Relaxed structures: Mn5Al8

In Mn5Al8, one Al atom in 16 (next to 8 Al and 3 Mn) was replaced by Ti, Mo or Ru. All runs used one cell of 26 atoms, in which the atoms and the lattice relaxed.

Ti substituting for Al (next to 8 Al and 3 Mn) in Mn5Al8 (R3m), 1 in 16, spin-polarized, relaxed in r2SCAN (doubtful):
26
Lattice="0.0445 -0.0257 -7.9288 -6.4064 -3.5922 -2.6187 -0.0923 7.3442 -2.6187" pbc="T T T"
Al -4.155 2.399 -10.103
Al -6.461 3.73 -9.498
Al -4.041 -0.355 -9.372
Al -1.713 3.677 -9.372
Mn -4.888 -2.751 -8.757
Mn -0.062 5.609 -8.757
Mn -2.212 1.277 -8.641
Mn -2.241 -1.293 -7.644
Mn -0.001 2.587 -7.644
Al -6.408 -1.034 -7.483
Al -2.308 6.066 -7.483
Al -5.025 2.901 -7.343
Al -3.877 0.493 -6.633
Al -2.366 3.111 -6.633
Al -4.133 -2.325 -6.257
Al -0.053 4.742 -6.257
Mn -1.353 0.781 -6.156
Mn -6.493 3.749 -5.31
Mn -4.28 2.471 -4.941
Al -4.823 0.16 -4.043
Al -2.55 4.096 -4.043
Ti -2.28 1.316 -3.677
Mn -4.128 -2.282 -3.353
Mn -0.088 4.716 -3.353
Al -1.441 -0.807 -2.123
Al -0.021 1.651 -2.123

Ti substituting for Al (next to 8 Al and 3 Mn) in Mn5Al8 (R3m), 1 in 16, spin-polarized, relaxed in PBEsol:
26
Lattice="0.0488 -0.0282 -7.6558 -6.211 -3.5431 -2.5252 -0.0371 7.1504 -2.5252" pbc="T T T"
Al -3.967 2.29 -9.751
Al -6.214 3.588 -9.175
Al -3.846 -0.543 -9.036
Al -1.453 3.602 -9.036
Al -6.185 1.044 -8.648
Al -3.997 4.834 -8.648
Mn -4.867 -2.801 -8.521
Mn -0.008 5.616 -8.521
Mn -2.105 1.215 -8.357
Mn -2.072 -1.221 -7.275
Mn 0.021 2.405 -7.275
Al -6.185 -1.01 -7.206
Al -2.218 5.862 -7.206
Al -4.843 2.796 -7.004
Al -3.738 0.497 -6.404
Al -2.3 2.988 -6.404
Mn -1.245 0.719 -5.988
Mn -6.23 3.597 -5.05
Mn -4.139 2.39 -4.654
Al -4.802 0.112 -3.9
Al -2.498 4.102 -3.9
Ti -2.22 1.282 -3.665
Mn -4.056 -2.299 -3.325
Mn -0.037 4.662 -3.325
Al -1.359 -0.761 -1.974
Al -0.02 1.557 -1.974

Mo substituting for Al (next to 8 Al and 3 Mn) in Mn5Al8 (R3m), 1 in 16, spin-polarized, relaxed in PBEsol (doubtful):
26
Lattice="0.0659 -0.038 -7.6281 -6.2147 -3.5795 -2.5066 -0.0074 7.1718 -2.5066" pbc="T T T"
Al -3.917 2.261 -9.712
Al -6.166 3.56 -9.119
Al -3.849 -0.596 -8.957
Al -1.408 3.631 -8.957
Al -6.164 1.011 -8.609
Al -3.958 4.832 -8.609
Mn -4.858 -2.854 -8.48
Mn 0.043 5.634 -8.48
Mn -2.087 1.205 -8.313
Mn -2.064 -1.242 -7.254
Mn 0.044 2.409 -7.254
Al -4.818 2.782 -6.985
Al -3.718 0.484 -6.37
Al -2.278 2.978 -6.37
Mn -1.219 0.704 -5.978
Mn -6.192 1.131 -5.799
Mn -4.075 4.797 -5.799
Mn -6.214 3.587 -5.043
Al -2.192 -1.282 -4.647
Mn -4.139 2.389 -4.618
Al 0.014 2.539 -4.647
Al -4.755 0.08 -3.856
Al -2.447 4.078 -3.856
Mo -2.179 1.258 -3.697
Al -1.388 -0.757 -1.983
Al -0.038 1.58 -1.983

Mo substituting for Al (next to 8 Al and 3 Mn) in Mn5Al8 (R3m), 1 in 16, spin-polarized, relaxed in HSE06:
26
Lattice="-0.07 0.0404 -8.2199 -6.59 -3.7416 -2.7769 -0.0547 7.5779 -2.7769" pbc="T T T"
Mn -6.658 3.844 -13.687
Al -4.423 2.554 -10.778
Mn -6.614 -0.989 -10.734
Mn -2.451 6.222 -10.734
Al -4.124 -0.158 -10.08
Al -1.926 3.651 -10.08
Al -6.572 1.158 -9.153
Al -4.289 5.112 -9.153
Mn -4.968 -2.494 -8.988
Mn -0.324 5.55 -8.988
Mn -2.512 1.45 -8.802
Al -5.109 2.949 -7.747
Al -4.382 0.209 -7.238
Al -2.372 3.69 -7.238
Mn -1.765 1.019 -6.299
Mn -4.159 2.401 -5.387
Al -6.599 -2.144 -4.916
Al -2.418 -1.099 -4.86
Al -0.257 2.644 -4.86
Al -1.443 6.787 -4.916
Al -0.051 0.03 -4.458
Al -4.826 0.1 -4.429
Al -2.499 4.13 -4.429
Mn -4.303 -2.412 -3.471
Mo -2.265 1.308 -3.498
Mn -0.062 4.932 -3.471

Ru substituting for Al (next to 8 Al and 3 Mn) in Mn5Al8 (R3m), 1 in 16, spin-polarized, relaxed in r2SCAN:
26
Lattice="-0.0248 0.0143 -7.9864 -6.4034 -3.679 -2.6751 -0.0156 7.385 -2.6751" pbc="T T T"
Mn -6.411 -1.027 -10.408
Al -4.125 2.381 -10.356
Mn -2.316 6.065 -10.408
Al -6.43 3.712 -9.642
Al -4.062 -0.355 -9.547
Al -1.723 3.696 -9.547
Al -6.388 1.103 -8.958
Al -4.149 4.98 -8.958
Mn -4.928 -2.74 -8.834
Mn -0.091 5.638 -8.834
Mn -2.368 1.367 -8.62
Al -4.947 2.856 -7.468
Al -4.079 0.321 -6.863
Al -2.317 3.372 -6.863
Mn -1.545 0.892 -6.183
Mn -6.408 3.7 -5.437
Mn -4.155 2.399 -5.108
Al -2.316 -1.162 -4.824
Al -0.152 2.587 -4.824
Al -4.672 0.097 -4.159
Al -2.419 3.997 -4.159
Ru -2.132 1.231 -3.498
Mn -4.139 -2.368 -3.38
Mn -0.019 4.769 -3.38
Al -1.445 -0.794 -2.101
Al -0.035 1.649 -2.101

Ru substituting for Al (next to 8 Al and 3 Mn) in Mn5Al8 (R3m), 1 in 16, spin-polarized, relaxed in PBEsol (doubtful):
26
Lattice="0.0074 -0.0043 -7.7129 -6.1903 -3.5943 -2.5667 0.0176 7.158 -2.5667" pbc="T T T"
Al -3.916 2.261 -9.927
Al -3.89 -0.6 -9.087
Al -1.426 3.668 -9.087
Al -6.132 1.012 -8.766
Al -3.942 4.805 -8.766
Mn -4.885 -2.844 -8.603
Mn 0.021 5.653 -8.603
Mn -2.13 1.23 -8.369
Mn -2.119 -1.229 -7.358
Mn 0.005 2.45 -7.358
Al -4.792 2.767 -7.165
Al -3.802 0.426 -6.522
Al -2.269 3.08 -6.522
Mn -1.295 0.748 -6.11
Mn -6.164 1.126 -5.903
Mn -4.057 4.775 -5.903
Mn -4.096 2.365 -4.814
Al -2.26 -1.175 -4.691
Al -0.112 2.544 -4.691
Al -0.004 0.002 -4.172
Al -4.655 0.079 -3.908
Al -2.396 3.992 -3.908
Ru -2.065 1.192 -3.505
Al -1.391 -0.776 -2.004
Al -0.023 1.592 -2.004
Mn -0.007 0.004 -0.035

Ru substituting for Al (next to 8 Al and 3 Mn) in Mn5Al8 (R3m), 1 in 16, spin-polarized, relaxed in HSE06:
26
Lattice="-0.0878 0.0507 -8.0181 -6.6457 -3.9155 -2.7192 0.0681 7.7131 -2.7192" pbc="T T T"
Mn -6.551 3.782 -13.244
Mn -6.66 -1.135 -10.459
Al -4.345 2.509 -10.477
Mn -2.347 6.335 -10.459
Al -4.084 -0.26 -9.985
Al -1.817 3.667 -9.985
Al -6.608 3.815 -9.842
Al -6.576 1.037 -8.886
Al -4.186 5.176 -8.886
Mn -4.977 -2.528 -8.72
Mn -0.299 5.574 -8.72
Mn -2.534 1.463 -8.608
Al -5 2.887 -7.609
Al -4.405 0.141 -7.131
Al -2.325 3.744 -7.131
Mn -1.774 1.024 -6.122
Mn -4.048 2.337 -5.18
Al -2.514 -1.043 -4.615
Al -0.354 2.698 -4.615
Al -5.062 -0.137 -4.484
Al -2.413 4.452 -4.484
Mn -4.398 -2.568 -3.448
Ru -2.17 1.253 -3.355
Mn 0.025 5.093 -3.448
Al -1.323 -0.757 -2.074
Al -0.006 1.524 -2.074
